Relaxed structures from a DFT study of a vacancy on In's site in ZnInGaO4 (R3m); ordered model

They can include metastable forms, forms that only their symmetry keeps from distorting, and reference structures, such as a clean host or a free molecule. Many lattices were held, and may come from another functional.

A supercell with the defect (9 Ga, 8 In, 36 O and 9 Zn atoms, charge -3), relaxed in r2SCAN:
62
Lattice="-4.9757 -8.6182 0 -9.9514 0 0 3.3171 -3.8303 -8.603" pbc="T T T"
Zn -9.95 -9.566 -8.582
Zn -3.31 -3.831 -8.581
O -8.283 -10.525 -8.05
O -4.994 -10.537 -8.048
O -1.637 -10.54 -7.993
O -6.65 -7.67 -8.048
O -0.001 -7.652 -8.014
O -3.295 -7.645 -8.019
O -4.973 -4.762 -7.993
O -1.653 -4.79 -8.014
O 1.664 -4.782 -8.029
O -3.345 -9.57 -6.153
O -4.985 -6.73 -6.153
Ga -8.277 -10.524 -6.071
Ga -4.983 -10.53 -6.079
O -9.915 -9.567 -6.134
O -6.631 -9.573 -6.127
Ga -6.636 -7.667 -6.079
O -8.282 -6.72 -6.138
O -6.64 -3.833 -6.067
O -3.292 -3.803 -6.134
O -0.009 -3.811 -6.138
Ga -11.606 -10.531 -6.017
Ga -9.939 -7.66 -6.037
Ga -3.322 -7.663 -6.038
O -1.656 -6.701 -6.05
Ga -8.293 -4.787 -6.016
Ga -4.972 -4.785 -6.016
Ga -1.652 -4.777 -6.037
O -11.61 -10.294 -4.177
O -8.48 -4.895 -4.168
O -4.771 -4.905 -4.176
O -9.931 -7.666 -4.102
O -6.628 -7.683 -4.149
O -3.332 -7.668 -4.102
O -1.654 -4.766 -4.102
O -3.285 -1.896 -4.147
O -0.018 -1.897 -4.149
In -11.607 -6.7 -3.052
In -13.236 -9.625 -3.014
In -9.972 -9.622 -3.027
In -6.626 -9.57 -3.021
In -8.249 -6.647 -3.018
In -5.003 -6.649 -3.014
In -9.882 -3.819 -3.018
In -3.369 -3.823 -3.027
O -8.292 -8.61 -1.987
O -4.962 -8.609 -1.976
O -9.973 -5.757 -1.959
O -1.652 -2.874 -1.986
O -11.601 -8.583 -1.937
O -6.624 -6.007 -1.872
O -3.283 -5.754 -1.938
O -8.511 -2.733 -1.873
O -4.747 -2.74 -1.9
Zn -8.292 -8.621 -0.023
Zn -4.968 -8.61 -0.008
Zn -9.949 -5.741 -0.014
Zn -6.623 -5.731 0.001
Zn -8.277 -2.865 0.001
Zn -4.98 -2.873 -0.033
Zn -1.663 -2.866 -0.022

A supercell with the defect (25 Ga, 24 In, 100 O and 25 Zn atoms, charge -3), relaxed in r2SCAN:
174
Lattice="-8.2929 -4.7879 8.603 0 9.5758 8.603 -8.2929 4.7879 -8.603" pbc="T T T"
Zn -8.293 4.788 -8.559
Ga -9.958 3.827 -6.05
Ga -6.628 3.827 -6.05
O -8.293 4.788 -6.143
Ga -8.293 6.71 -6.051
O -10.151 3.715 -4.212
O -6.434 3.715 -4.212
O -8.293 6.934 -4.212
In -13.246 1.928 -3.038
In -3.34 1.928 -3.038
In -9.908 1.983 -3.049
In -6.678 1.983 -3.049
In -11.53 4.791 -3.049
In -5.056 4.791 -3.049
In -9.914 7.589 -3.049
In -6.672 7.589 -3.049
In -8.293 10.506 -3.038
O -11.624 2.865 -1.963
O -4.962 2.865 -1.963
O -8.293 8.634 -1.963
O -8.293 2.576 -1.886
O -10.208 5.893 -1.887
O -6.378 5.893 -1.887
Zn -13.251 0.001 0.016
Zn -9.94 0.024 -0.037
Zn -6.646 0.024 -0.037
Zn -3.335 0.001 0.016
Zn -14.917 2.888 0.016
Zn -11.586 2.887 -0.014
Zn -8.293 2.891 -0.032
Zn -5 2.887 -0.014
Zn -1.669 2.888 0.016
Zn -13.242 5.744 -0.037
Zn -9.936 5.736 -0.032
Zn -6.65 5.736 -0.032
Zn -3.343 5.744 -0.037
Zn -11.596 8.596 -0.037
Zn -8.293 8.591 -0.014
Zn -4.99 8.596 -0.037
Zn -9.96 11.475 0.016
Zn -6.626 11.475 0.016
O -13.243 1.93 0.525
O -3.343 1.93 0.525
O -8.293 10.504 0.525
O -9.954 1.909 0.588
O -6.632 1.909 0.588
O -11.617 4.788 0.588
O -8.293 4.788 0.586
O -4.969 4.788 0.588
O -9.955 7.666 0.588
O -6.631 7.666 0.588
O -13.236 0.024 2.422
O -3.35 0.024 2.422
O -14.89 2.889 2.422
O -1.696 2.889 2.422
O -9.947 11.451 2.422
O -6.639 11.451 2.422
Ga -11.609 -0.952 2.536
Ga -8.293 -0.956 2.533
Ga -4.977 -0.952 2.536
O -9.942 -0.002 2.531
O -6.644 -0.002 2.531
Ga -13.249 1.927 2.507
Ga -9.947 1.916 2.536
Ga -6.638 1.916 2.536
Ga -3.337 1.927 2.507
O -11.591 2.884 2.517
O -8.293 2.877 2.536
O -4.995 2.884 2.517
Ga -14.922 4.786 2.537
Ga -11.607 4.791 2.536
Ga -8.293 4.788 2.538
Ga -4.979 4.791 2.536
Ga -1.664 4.786 2.537
O -9.948 5.743 2.536
O -6.638 5.743 2.536
O -13.266 5.755 2.531
O -3.32 5.755 2.531
Ga -13.268 7.66 2.533
Ga -9.953 7.657 2.536
Ga -6.633 7.657 2.536
Ga -3.318 7.66 2.533
O -11.617 8.611 2.531
O -8.293 8.596 2.517
O -4.969 8.611 2.531
Ga -11.606 10.529 2.537
Ga -8.293 10.511 2.507
Ga -4.98 10.529 2.537
O -13.25 1.926 4.437
O -3.336 1.926 4.437
O -8.293 10.512 4.437
O -11.603 -0.953 4.482
O -8.293 -0.967 4.493
O -4.983 -0.953 4.482
O -9.946 1.92 4.486
O -6.639 1.92 4.486
O -14.92 4.792 4.482
O -11.603 4.79 4.486
O -8.293 4.788 4.497
O -4.983 4.79 4.486
O -1.666 4.792 4.482
O -13.277 7.665 4.493
O -9.95 7.654 4.486
O -6.636 7.654 4.486
O -3.309 7.665 4.493
O -11.61 10.525 4.482
O -4.976 10.525 4.482
In -8.293 -2.873 5.587
In -9.962 -0.004 5.555
In -6.623 -0.004 5.556
In -11.634 2.859 5.554
In -8.293 2.869 5.561
In -4.951 2.859 5.554
In -13.278 5.738 5.556
In -9.954 5.747 5.561
In -6.631 5.747 5.561
In -3.308 5.738 5.556
In -14.927 8.618 5.587
In -11.608 8.63 5.556
In -8.293 8.646 5.554
In -4.978 8.63 5.556
In -1.659 8.618 5.587
O -9.952 -1.917 6.632
O -6.634 -1.917 6.632
O -11.584 0.955 6.607
O -8.293 0.956 6.617
O -5.002 0.955 6.607
O -9.954 3.829 6.623
O -6.632 3.829 6.623
O -13.258 3.854 6.607
O -3.328 3.854 6.607
O -14.929 6.703 6.632
O -11.611 6.704 6.617
O -8.293 6.706 6.623
O -4.974 6.704 6.617
O -1.657 6.703 6.632
O -13.27 9.577 6.632
O -9.967 9.555 6.607
O -6.619 9.555 6.607
O -3.316 9.577 6.632
Zn -8.293 0.964 8.59
Zn -9.958 3.827 8.593
Zn -6.628 3.827 8.593
Zn -11.605 6.7 8.59
Zn -8.293 6.711 8.593
Zn -4.981 6.7 8.59
O -8.293 -2.857 9.156
O -9.958 0.037 9.153
O -6.628 0.037 9.153
O -11.612 2.872 9.163
O -8.293 2.882 9.165
O -4.974 2.872 9.163
O -13.24 5.721 9.153
O -9.943 5.741 9.165
O -6.643 5.741 9.165
O -3.346 5.721 9.153
O -14.913 8.61 9.156
O -11.575 8.605 9.153
O -8.293 8.62 9.163
O -5.011 8.605 9.153
O -1.673 8.61 9.156
O -8.293 0.96 11.116
Ga -8.293 2.87 11.144
O -9.95 3.831 11.119
O -6.635 3.831 11.119
Ga -9.954 5.747 11.144
Ga -6.632 5.747 11.144
O -11.608 6.702 11.116
O -8.293 6.702 11.119
O -4.978 6.702 11.116
O -8.293 2.874 13.098
O -9.95 5.745 13.098
O -6.635 5.745 13.098
O -8.293 4.788 15.249

A supercell with the defect (9 Ga, 8 In, 36 O and 9 Zn atoms, charge -3), relaxed in HSE06:
62
Lattice="-4.9688 -8.6062 0 -9.9376 0 0 3.3125 -3.825 -8.6122" pbc="T T T"
Zn -0.004 -9.557 -8.605
Zn -3.311 -3.83 -8.605
O -8.277 -10.515 -8.062
O -4.992 -10.527 -8.059
O -6.645 -7.664 -8.059
O -1.64 -10.53 -8.001
O -3.296 -7.639 -8.036
O -0.005 -7.645 -8.026
O -4.971 -4.76 -8.001
O -1.655 -4.786 -8.026
O 1.658 -4.779 -8.041
O -3.349 -9.559 -6.162
O -4.983 -6.728 -6.162
Ga -8.271 -10.513 -6.084
Ga -4.982 -10.519 -6.091
O -9.904 -9.557 -6.144
O -6.627 -9.564 -6.139
Ga -6.631 -7.662 -6.091
Ga -3.322 -7.656 -6.052
O -8.274 -6.716 -6.147
O -1.659 -6.696 -6.065
O -6.636 -3.832 -6.069
O -3.29 -3.8 -6.144
O -0.015 -3.809 -6.147
Ga -11.595 -10.519 -6.027
Ga -9.929 -7.653 -6.048
Ga -8.287 -4.785 -6.026
Ga -4.97 -4.783 -6.027
Ga -1.654 -4.773 -6.049
O -11.598 -10.272 -4.194
O -6.624 -7.678 -4.164
O -8.484 -4.899 -4.184
O -4.758 -4.908 -4.193
O -3.285 -1.897 -4.162
O -0.023 -1.898 -4.164
O -9.925 -7.658 -4.115
O -3.329 -7.659 -4.116
O -1.657 -4.767 -4.115
In -11.596 -6.695 -3.067
In -13.224 -9.614 -3.035
In -9.962 -9.612 -3.046
In -6.622 -9.561 -3.041
In -8.243 -6.643 -3.038
In -5 -6.646 -3.035
In -9.874 -3.818 -3.037
In -3.368 -3.822 -3.046
O -11.591 -8.576 -1.959
O -8.284 -8.603 -2.01
O -4.961 -8.602 -2
O -9.964 -5.753 -1.98
O -3.285 -5.75 -1.959
O -1.655 -2.873 -2.01
O -6.619 -6.016 -1.893
O -8.517 -2.725 -1.894
O -4.734 -2.733 -1.92
Zn -8.285 -8.613 -0.039
Zn -4.966 -8.603 -0.024
Zn -9.94 -5.738 -0.029
Zn -6.619 -5.73 -0.017
Zn -8.274 -2.865 -0.017
Zn -4.975 -2.871 -0.05
Zn -1.665 -2.866 -0.039

A supercell with the defect (9 Ga, 8 In, 36 O and 9 Zn atoms, charge -3), relaxed in PBEsol:
62
Lattice="-4.9748 -8.6167 0 -9.9497 0 0 3.3166 -3.8296 -8.5971" pbc="T T T"
Zn -0.004 -9.567 -8.586
Zn -3.314 -3.834 -8.586
O -8.286 -10.527 -8.059
O -4.999 -10.539 -8.056
O -6.653 -7.674 -8.056
O -1.642 -10.54 -7.999
O -0.007 -7.653 -8.021
O -3.298 -7.648 -8.028
O -4.976 -4.766 -7.999
O -1.658 -4.794 -8.021
O 1.658 -4.786 -8.035
O -3.352 -9.572 -6.163
O -4.989 -6.735 -6.163
Ga -8.28 -10.526 -6.077
Ga -4.987 -10.531 -6.084
O -9.917 -9.57 -6.142
O -6.635 -9.576 -6.133
Ga -6.639 -7.671 -6.084
O -8.285 -6.724 -6.146
O -1.66 -6.704 -6.054
O -6.643 -3.836 -6.076
O -3.295 -3.805 -6.143
O -0.015 -3.814 -6.146
Ga -11.609 -10.531 -6.021
Ga -9.942 -7.663 -6.042
Ga -3.326 -7.665 -6.045
Ga -8.297 -4.791 -6.021
Ga -4.975 -4.789 -6.021
Ga -1.656 -4.78 -6.042
O -11.613 -10.298 -4.183
O -6.632 -7.686 -4.154
O -8.481 -4.897 -4.174
O -4.777 -4.908 -4.182
O -3.29 -1.9 -4.152
O -0.022 -1.901 -4.153
O -9.933 -7.669 -4.107
O -3.337 -7.671 -4.107
O -1.658 -4.769 -4.107
In -11.61 -6.704 -3.061
In -13.24 -9.626 -3.021
In -9.974 -9.624 -3.035
In -6.63 -9.573 -3.025
In -8.253 -6.651 -3.026
In -5.007 -6.654 -3.021
In -9.886 -3.822 -3.026
In -3.372 -3.827 -3.035
O -8.296 -8.613 -1.994
O -4.966 -8.612 -1.982
O -9.975 -5.759 -1.97
O -1.657 -2.879 -1.994
O -11.604 -8.587 -1.947
O -6.628 -6.003 -1.884
O -3.289 -5.756 -1.947
O -8.509 -2.741 -1.885
O -4.761 -2.749 -1.915
Zn -8.295 -8.623 -0.032
Zn -4.972 -8.613 -0.014
Zn -9.952 -5.744 -0.026
Zn -6.627 -5.736 -0.011
Zn -8.282 -2.869 -0.011
Zn -4.982 -2.875 -0.047
Zn -1.667 -2.87 -0.031
